Crystal record: KAsF4 (Pmn21)

KAsF4 was derived from AgSbF4 (Pmn21; itself made from CaH2 by substitution) by replacing Sb by Bi, then replacing Bi by As, then replacing Ag by K.

How was it computed?
VASP relaxed the cell in PBEsol, with PBE PAW potentials (F, K_sv, As), a 520 eV cutoff, Gaussian smearing of 0.1 eV. That geometry also served for the hybrid HSE06@PBE (GPAW) and r2SCAN (VASP).

Computing times, on virtual CPUs of a shared Intel Xeon server
Method | k-points | One run
PBEsol (VASP) | 9×5×4 | not given
r2SCAN (VASP) | 9×5×4 | not given
HSE06@PBE (GPAW) | 5×3×2 | 4.2 min on 2 CPUs
One run is the wall time to compute the 12-atom cell from scratch, at fixed geometry with those k-points, plus any analysis of its bands, orbitals and charges, which differs between methods.

A machine-learned potential finds that this structure, once disturbed, distorts and gains at least 122 meV per atom.

What does the calculation predict?
Property | Method and value
Band gap (eV) | PBEsol gives 4.60, HSE06@PBE gives 6.39, r2SCAN gives 5.16
Formation energy (eV/atom) | PBEsol gives −2.290
Volume per atom (Å³) | PBEsol gives 14.53
Harmonic-mean electron mass (m_e) | PBEsol gives 1.512, r2SCAN gives 1.622

In PBEsol the gap is indirect; the valence edge is mainly F p; the conduction edge is mainly As p and F p. The machine-learned potential PET-MAD-S 1.6 has no result, as it relaxes the parent to another structure.

Where are the atoms?
The crystal is orthorhombic (Pmn21). Its primitive cell in extended XYZ format, in Å:
12
Lattice="3.6736 0 0 0 6.1259 0 0 0 7.7502" pbc="T T T"
F 1.837 2.045 6.722
F 0 1.271 1.202
F 1.837 4.855 5.077
F 0 4.081 2.847
F 0 1.385 4.342
F 1.837 2.758 3.738
F 0 3.368 7.613
F 1.837 4.741 0.467
K 1.837 0.103 2.78
K 0 6.023 6.655
As 0 3.255 4.467
As 1.837 2.871 0.592

As has 6 F at 1.82 to 2.51 Å.